Crystal record: GaGe5 (P-6m2)

This crystal was derived from GaAl5 (P-6m2) by replacing Al by Ge.

How was it computed?
Structure relaxed by r2SCAN in our DFT code. Relaxed separately: PBEsol (our DFT code).

Computing times, on virtual CPUs of a shared Intel Xeon server
Method | k-points | One run
r2SCAN (our DFT code) | 15×15×3 | 1.9 min on 1 CPU
r2SCAN (GPAW) | 15×15×3 | not given
PBEsol (our DFT code) | 15×15×3 | 70 s on 1 CPU
OFR2 (VASP) | 15×15×3 | not given
r2SCAN+SOC (our DFT code) | 15×15×3 | 3 min on 1 CPU
HSE06 (our DFT code) | 12×12×3 | 80 s on 6 CPUs
HSE12s (our DFT code) | 12×12×3 | 1.7 min on 6 CPUs
One run is the wall time to compute the 6-atom cell from scratch, at fixed geometry with those k-points, plus any analysis of its bands, orbitals and charges, which differs between methods.

The plasma energy is the unscreened one, from the bands' slopes on the Fermi surface, which was sampled on a fine grid of its own, and not on the k-mesh. It is not the plasmon's energy, which is shifted by transitions between bands. Among metals that have been measured, Drude fits to optical data mostly come within 10% of such values for simple and noble metals. They are up to about 40% lower for transition metals and their compounds, and lower still for strongly correlated ones. The mean over directions is a root mean square. The product ρλ of resistivity and mean free path follows from the Fermi surface alone, which was sampled on a fine grid of its own, and not on the k-mesh. It assumes one mean free path λ for all electrons, and gives neither ρ nor λ by itself. The smaller it is, the less resistivity a thin film's or wire's surfaces add. As a guide to real films it is rough: among metals that have been measured, fits to resistivity against thickness match it for some, and are larger for most, at times tenfold. The mean over directions is a harmonic one.

Where are the atoms?
The crystal is hexagonal (P-6m2). Its primitive cell in fractional coordinates:
a, b, c = 2.951, 2.951, 14.787 Å; α, β, γ = 90°, 90°, 120°
Ge 0.3333 0.6667 0.5
Ge 0 0 0.3329
Ge 0 0 0.6671
Ge 0.3333 0.6667 0.1653
Ge 0.3333 0.6667 0.8347
Ga 0 0 0

What does the calculation predict?
Method | Formation energy (eV/atom) | Volume per atom (Å³) | Drude plasma energy (mean over directions), in eV | Resistivity times mean free path, ρλ (mean over directions), in 10⁻¹⁶ Ω m²
r2SCAN | 0.505 | 18.59 | 11.26 | 5.76
PBEsol | 0.228 | 18.24 | 11.17 | 5.56

It has no band gap in r2SCAN. It has none in HSE06 or HSE12s either.

What is known of its stability?
At 0 K, PBEsol finds it unstable, with imaginary vibration at the zone centre (down to 34i cm⁻¹). In r2SCAN it is unstable against its elements.